Relaxed structures: TiSn2Se6

In a sheet of TiSn2Se6, one Se atom in 18 (next to 3 Sn) was replaced by As or I. All runs used one cell of 27 atoms, in which the atoms and the in-plane lattice relaxed.

A sheet of TiSn2Se6, relaxed in PBEsol (VASP):
27
Lattice="2.0214 -10.7786 0 8.6739 7.2055 0 0 0 16.1959" pbc="T T F"
Se 3.698 -8.605 6.548
Se 6.72 -6.178 6.484
Se 3.024 -5.012 6.548
Se 6.047 -2.585 6.484
Se 2.35 -1.419 6.548
Se 5.373 1.008 6.484
Se 9.732 -3.754 6.574
Se 9.058 -0.161 6.574
Se 8.385 3.432 6.574
Ti 1.684 -8.982 8.098
Sn 4.554 -6.584 8.117
Ti 1.011 -5.389 8.098
Sn 7.489 -4.174 8.079
Sn 3.881 -2.991 8.117
Ti 0.337 -1.796 8.098
Sn 6.815 -0.582 8.079
Sn 3.207 0.601 8.117
Sn 6.141 3.011 8.079
Se 2.311 -7.005 9.622
Se 1.637 -3.412 9.622
Se 8.345 -2.154 9.648
Se 0.963 0.181 9.622
Se 7.671 1.439 9.648
Se 6.998 5.032 9.648
Se 5.322 -4.581 9.711
Se 4.649 -0.988 9.711
Se 3.975 2.605 9.711

As substituting for Se (next to 3 Sn) in a sheet of TiSn2Se6, 1 in 18, relaxed in PBEsol (VASP):
27
Lattice="2.0237 -10.7908 0 8.6018 7.1983 0 0 0 16.1959" pbc="T T F"
Se 3.763 -8.624 6.47
Se 9.559 -3.793 6.494
Se 2.406 -1.39 6.47
Se 8.957 -0.138 6.475
Se 8.299 3.374 6.475
Se 6.655 -6.258 6.565
Se 3.086 -5.006 6.568
Se 5.959 -2.547 6.565
As 5.442 1.021 6.621
Ti 1.713 -8.943 7.833
Ti 0.38 -1.835 7.833
Ti 9.557 1.792 7.942
Sn 7.376 -4.202 8.096
Sn 4.493 -6.618 8.176
Sn 3.814 -2.995 8.176
Sn 3.26 0.611 8.2
Sn 6.718 -0.581 8.318
Sn 6.051 2.976 8.318
Se 0.979 0.184 9.46
Se 2.229 -7.06 9.551
Se 1.543 -3.403 9.551
Se 8.384 -2.195 9.591
Se 7.019 5.084 9.591
Se 5.273 -4.596 9.771
Se 7.804 1.463 9.764
Se 4.561 -1.069 9.885
Se 3.864 2.649 9.885

I substituting for Se (next to 3 Sn) in a sheet of TiSn2Se6, 1 in 18, relaxed in PBEsol (VASP):
27
Lattice="2.0386 -10.8702 0 8.74 7.2653 0 0 0 16.1959" pbc="T T F"
I 5.381 1.009 6.078
Se 6.782 -6.185 6.491
Se 3.018 -5.06 6.535
Se 6.118 -2.648 6.491
Se 3.718 -8.705 6.613
Se 9.787 -3.791 6.59
Se 2.35 -1.409 6.613
Se 9.169 -0.135 6.602
Se 8.497 3.448 6.602
Sn 4.592 -6.629 8.103
Sn 7.551 -4.21 8.141
Sn 3.916 -3.028 8.103
Ti 10.385 -1.788 8.058
Sn 6.96 -0.655 8.062
Sn 6.25 3.132 8.062
Ti 9.032 5.43 8.058
Ti 1.144 -5.412 8.226
Sn 3.019 0.566 8.311
Se 7.696 1.443 9.543
Se 2.353 -7.086 9.643
Se 1.664 -3.413 9.643
Se 4.745 -0.97 9.642
Se 4.071 2.623 9.642
Se 5.347 -4.623 9.716
Se 8.424 -2.174 9.69
Se 0.846 0.159 9.694
Se 7.064 5.079 9.69
